Relaxed structures: LaAlO3

In LaAlO3, one O atom in 24 was replaced by H, As or Br. All runs used one cell of 40 atoms, in which the atoms and the lattice relaxed.

LaAlO3 (R-3c), relaxed in LC-ωPBE:
{"group": "R-3c", "cell": {"a": 5.351, "c": 13.063}, "sites": [["Al", "6b", 0, 0, 0], ["La", "6a", 0, 0, 0.25], ["O", "18e", 0, 0.4702, 0.25]]}

H substituting for O in LaAlO3 (R-3c), 1 in 24, relaxed in PBEsol:
40
Lattice="-5.3454 -3.0841 4.3616 5.3454 -3.0841 4.3616 0 6.1526 4.3505" pbc="T T T"
La -0.003 0.013 3.245
O -1.338 2.25 3.227
O -1.32 -2.31 3.294
O 4.007 -2.258 3.31
O 2.578 -0.011 3.279
O 1.337 2.348 3.296
Al -5.344 -3.081 4.364
Al 0.006 -3.026 4.403
Al 2.671 1.546 4.365
O -1.322 -3.831 5.445
O -5.263 -1.546 5.449
La -2.7 -1.546 5.449
O 0.12 -1.546 5.449
La 2.711 -1.546 5.449
O 4.005 0.707 5.409
La -0.002 3.091 5.419
O 1.334 5.337 5.413
O 4.005 -3.799 5.489
O -1.322 0.739 5.453
O 1.314 0.867 5.539
O -2.574 3.068 5.45
Al 0.006 -0.066 6.496
Al -5.344 -0.011 6.534
Al 2.671 4.598 6.524
O 2.578 -3.081 7.62
O -1.32 -0.782 7.604
La -2.7 1.53 7.624
H -0.108 1.53 7.624
La 2.705 1.53 7.624
O 5.267 1.53 7.624
O 1.317 3.716 7.556
O -4.008 3.797 7.591
La -0.003 -3.105 7.654
O 1.317 -0.655 7.692
Al 2.671 -1.538 8.725
O 1.314 2.193 9.71
O 1.334 -2.277 9.836
O -2.574 -0.007 9.798
La -0.002 -0.03 9.83
Al 2.671 1.515 10.884

As substituting for O in LaAlO3 (R-3c), 1 in 24, spin-polarized, relaxed in PBEsol:
40
Lattice="-5.396 -3.1456 4.3441 5.396 -3.1456 4.3441 0 6.4568 4.4593" pbc="T T T"
Al -2.685 -1.542 2.191
O -1.205 -1.936 3.332
O 2.496 0.005 3.345
La 0.028 0.127 3.319
O -1.193 2.294 3.395
Al 5.364 -3.116 4.361
Al 0.056 -2.889 4.411
Al -2.682 1.619 4.395
O 3.912 -3.791 5.347
O -1.458 0.527 5.416
O 1.212 1.054 5.433
La -0.022 3.376 5.448
O -1.458 -3.59 5.502
O -5.308 -1.531 5.459
La -2.725 -1.531 5.459
O 0.361 -1.531 5.459
La 2.787 -1.531 5.459
O 3.912 0.728 5.571
O -2.512 3.233 5.586
O 1.223 5.529 5.564
Al -2.682 -4.682 6.523
Al 0.056 -0.174 6.507
Al 5.364 0.053 6.557
O -1.193 -5.357 7.523
La 0.028 -3.19 7.599
O 2.496 -3.068 7.573
O -1.205 -1.126 7.586
O -3.942 -0.571 7.599
O 1.558 -0.596 7.605
La -3.006 1.697 7.689
As -0.299 1.697 7.689
La 2.655 1.697 7.689
O 5.238 1.697 7.689
O -3.942 3.965 7.778
O 1.558 3.99 7.772
Al -2.685 -1.52 8.727
O 1.223 -2.135 9.813
O -2.512 0.161 9.791
La -0.022 0.018 9.929
O 1.212 2.34 9.944

As substituting for O in LaAlO3 (R-3c), 1 in 24, spin-polarized, relaxed in LC-ωPBE:
40
Lattice="-5.3982 -3.149 4.356 5.3982 -3.149 4.356 0 6.4487 4.4607" pbc="T T T"
Al -2.691 -1.539 2.195
O -1.221 -1.96 3.337
O 2.511 0.005 3.349
La 0.024 0.116 3.329
O -1.209 2.306 3.388
Al 5.368 -3.113 4.375
Al 0.049 -2.893 4.419
Al -2.682 1.605 4.398
O 3.934 -3.808 5.368
O -1.45 0.54 5.421
La -0.019 3.381 5.446
O -1.45 -3.614 5.522
O -5.316 -1.537 5.471
La -2.716 -1.537 5.471
O 0.327 -1.537 5.471
La 2.774 -1.537 5.471
O 1.236 1.028 5.452
O 3.934 0.735 5.575
O -2.523 3.226 5.589
O 1.234 5.534 5.558
Al -2.682 -4.679 6.544
Al 0.049 -0.18 6.524
Al 5.368 0.039 6.567
O -1.209 -5.38 7.554
La 0.024 -3.19 7.614
O 2.511 -3.079 7.593
O -1.221 -1.113 7.606
O -3.959 -0.585 7.626
O 1.537 -0.636 7.628
La -2.995 1.687 7.702
As -0.272 1.687 7.702
La 2.666 1.687 7.702
O 5.255 1.687 7.702
O -3.959 3.96 7.777
O 1.537 4.011 7.775
Al -2.691 -1.535 8.747
O 1.234 -2.159 9.845
O -2.523 0.149 9.814
La -0.019 -0.006 9.957
O 1.236 2.347 9.951

Br substituting for O in LaAlO3 (R-3c), 1 in 24, relaxed in PBEsol:
40
Lattice="-5.3306 -3.0778 4.3523 5.3306 -3.0778 4.3523 0 6.4938 4.5921" pbc="T T T"
Al 0 0.054 0.038
O 0 1.623 1.148
Al -2.665 -1.511 2.196
Al 2.665 -1.511 2.196
Al 0 3.193 2.258
O -1.138 -2.104 3.166
O -2.665 0.085 3.324
La 0 0.099 3.304
O 2.665 0.084 3.324
O 0 4.87 3.444
O 1.531 -2.331 3.487
O -1.151 2.387 3.519
Al 0 -2.856 4.509
Al -2.665 1.68 4.452
Al 2.665 1.68 4.452
O -1.531 -3.645 5.345
O 1.138 0.964 5.334
La -2.69 -1.454 5.5
O 0.001 -1.454 5.5
La 2.689 -1.454 5.5
La 0 3.425 5.488
O -2.665 3.331 5.62
O 2.665 3.332 5.62
O 1.138 -3.872 5.666
O -1.531 0.736 5.656
O 3.836 0.836 5.711
O 1.151 5.628 5.811
Al 0 -0.053 6.491
O 1.531 -0.577 7.514
O -3.836 -0.492 7.59
La 0 -3.007 7.696
O -1.138 -0.805 7.835
La -2.828 1.793 7.796
Br 0 1.793 7.796
La 2.828 1.793 7.796
O -3.836 4.077 8.003
O 1.151 -2.042 9.782
O 3.836 2.749 9.882
La 0 0.16 10.105
O -1.151 1.198 12.074
